Relaxed structures: Mg3Cd2ZnS6

One point defect at a time was put into Mg3Cd2ZnS6: Zn vacancy; H interstitial. The perfect cell has 48 atoms. Its lattice was held, and the atoms relaxed.

A neutral Zn vacancy in Mg3Cd2ZnS6 (P3m1), 48-atom cell, relaxed in r2SCAN:
{"group": "P3m1", "cell": {"a": 8.057, "c": 19.684}, "sites": [["Cd", "1a", 0, 0, 0.673], ["Cd", "1c", "2/3", "1/3", 0.4949], ["Cd", "3d", 0.1675, 0.3351, 0.4969], ["Cd", "3d", 0.5082, 0.0164, 0.6753], ["Mg", "1a", 0, 0, 0.3284], ["Mg", "1a", 0, 0, 0.9974], ["Mg", "1c", "2/3", "1/3", 0.1614], ["Mg", "3d", 0.0005, 0.5003, 0.3271], ["Mg", "3d", 0.0023, 0.5012, 0.998], ["Mg", "3d", 0.1662, 0.3325, 0.163], ["S", "1a", 0, 0, 0.2041], ["S", "1a", 0, 0, 0.5439], ["S", "1a", 0, 0, 0.8713], ["S", "1c", "2/3", "1/3", 0.0368], ["S", "1c", "2/3", "1/3", 0.3664], ["S", "1c", "2/3", "1/3", 0.7334], ["S", "3d", 0.0243, 0.5122, 0.8736], ["S", "3d", 0.1658, 0.3316, 0.0389], ["S", "3d", 0.167, 0.3341, 0.3677], ["S", "3d", 0.1674, 0.3349, 0.7184], ["S", "3d", 0.5002, 0.0004, 0.2028], ["S", "3d", 0.501, 0.0019, 0.5456], ["Zn", "3d", 0.1684, 0.3367, 0.8375]]}

A neutral Zn vacancy in Mg3Cd2ZnS6 (P3m1), 48-atom cell, relaxed in PBEsol:
{"group": "P3m1", "cell": {"a": 8.019, "c": 19.562}, "sites": [["Cd", "1a", 0, 0, 0.6731], ["Cd", "1c", "2/3", "1/3", 0.4958], ["Cd", "3d", 0.1677, 0.3354, 0.4982], ["Cd", "3d", 0.5091, 0.0181, 0.6757], ["Mg", "1a", 0, 0, 0.3297], ["Mg", "1a", 0, 0, 0.9961], ["Mg", "1c", "2/3", "1/3", 0.1613], ["Mg", "3d", 0.0006, 0.5003, 0.3281], ["Mg", "3d", 0.0023, 0.5012, 0.9964], ["Mg", "3d", 0.1662, 0.3324, 0.1629], ["S", "1a", 0, 0, 0.2048], ["S", "1a", 0, 0, 0.5443], ["S", "1a", 0, 0, 0.8694], ["S", "1c", "2/3", "1/3", 0.0362], ["S", "1c", "2/3", "1/3", 0.3678], ["S", "1c", "2/3", "1/3", 0.735], ["S", "3d", 0.0216, 0.5108, 0.8714], ["S", "3d", 0.1658, 0.3316, 0.0381], ["S", "3d", 0.1671, 0.3342, 0.3695], ["S", "3d", 0.1675, 0.3351, 0.7174], ["S", "3d", 0.5002, 0.0004, 0.2032], ["S", "3d", 0.5012, 0.0024, 0.5463], ["Zn", "3d", 0.1687, 0.3374, 0.8368]]}

A neutral H interstitial in Mg3Cd2ZnS6 (P3m1), 48-atom cell, spin-polarized, relaxed in r2SCAN:
49
Lattice="4.0283 -6.9772 0 -8.0566 0 0 0 0 -19.6839" pbc="T T T"
Mg 1.967 -5.846 -19.674
Mg -4.087 -2.358 -19.654
Mg -0.052 -2.349 -19.674
Mg -2.077 -5.85 -19.637
S -2.032 -5.824 -17.181
S 2.001 -5.823 -17.22
S -4.069 -2.348 -17.212
S -0.015 -2.332 -17.22
Zn -2.036 -3.466 -16.566
Zn -4.02 -0.029 -16.566
Zn 1.981 -3.507 -16.523
Zn -0.031 -0.017 -16.535
S 1.98 -3.508 -14.178
S -2.026 -3.411 -14.239
S -3.965 -0.048 -14.239
S -0.025 -0.015 -14.196
Cd -1.988 -5.799 -13.567
Cd 2.007 -5.821 -13.202
Cd -4.069 -2.348 -13.244
Cd -0.011 -2.329 -13.204
S -1.424 -5.478 -11.072
S 2.162 -5.817 -10.672
S -4.047 -2.333 -10.698
S 0.06 -2.208 -10.674
H -2.546 -6.142 -10.422
Cd -1.968 -3.366 -9.755
Cd -3.882 -0.018 -9.754
Cd 1.981 -3.505 -9.73
Cd -4.008 -6.975 -9.43
S -2.127 -3.572 -7.232
S 1.906 -3.549 -7.18
S -4.155 -0.053 -7.233
S -0.19 -0.108 -6.929
Mg -2.15 -5.892 -6.427
Mg -4.128 -2.382 -6.434
Mg 1.837 -5.851 -6.349
Mg -0.123 -2.459 -6.35
S -2.093 -5.859 -3.977
S -4.105 -2.369 -3.983
S 1.9 -5.851 -3.918
S -0.09 -2.404 -3.918
Mg -2.11 -3.549 -3.166
Mg 1.944 -3.528 -3.172
Mg -4.129 -0.051 -3.166
Mg -0.088 -0.05 -3.227
S -0.051 -0.028 -0.771
S -2.075 -3.525 -0.729
S 1.962 -3.517 -0.739
S -4.091 -0.033 -0.729

A neutral H interstitial in Mg3Cd2ZnS6 (P3m1), 48-atom cell, spin-polarized, relaxed in PBEsol:
49
Lattice="4.0095 -6.9446 0 -8.0189 0 0 0 0 -19.5618" pbc="T T T"
Mg -2.053 -5.815 -19.493
Mg 1.974 -5.813 -19.532
Mg -4.053 -2.34 -19.516
Mg -0.038 -2.329 -19.533
S 2.007 -5.789 -17.083
S -4.036 -2.33 -17.079
S -0.001 -2.312 -17.083
S -2.007 -5.788 -17.043
Zn -2.013 -3.443 -16.458
Zn -3.989 -0.022 -16.458
Zn 1.986 -3.483 -16.417
Zn -0.015 -0.009 -16.419
S 1.98 -3.486 -14.083
S -2.009 -3.382 -14.136
S -3.933 -0.049 -14.137
S -0.001 0 -14.087
Cd -1.946 -5.753 -13.489
Cd -4.047 -2.336 -13.158
Cd 2.012 -5.788 -13.138
Cd 0.003 -2.308 -13.137
S -1.517 -5.506 -10.969
S 2.074 -5.786 -10.623
S -4.049 -2.338 -10.634
S 0.035 -2.256 -10.622
H -2.698 -6.189 -10.507
Cd 1.965 -3.495 -9.663
Cd -1.994 -3.375 -9.701
Cd -3.918 -0.039 -9.701
Cd -0.116 -0.067 -9.408
S -2.103 -3.544 -7.201
S -4.121 -0.049 -7.201
S 1.913 -3.525 -7.147
S -0.16 -0.092 -6.924
Mg -2.114 -5.85 -6.393
Mg -4.094 -2.364 -6.397
Mg 1.845 -5.818 -6.322
Mg -0.106 -2.438 -6.322
S -2.068 -5.824 -3.955
S -4.071 -2.35 -3.956
S 1.908 -5.818 -3.898
S -0.075 -2.384 -3.898
Mg -0.072 -0.042 -3.204
Mg -2.086 -3.525 -3.14
Mg 1.95 -3.504 -3.149
Mg -4.095 -0.044 -3.14
S -0.034 -0.02 -0.757
S -2.049 -3.502 -0.711
S 1.967 -3.494 -0.723
S -4.057 -0.024 -0.711
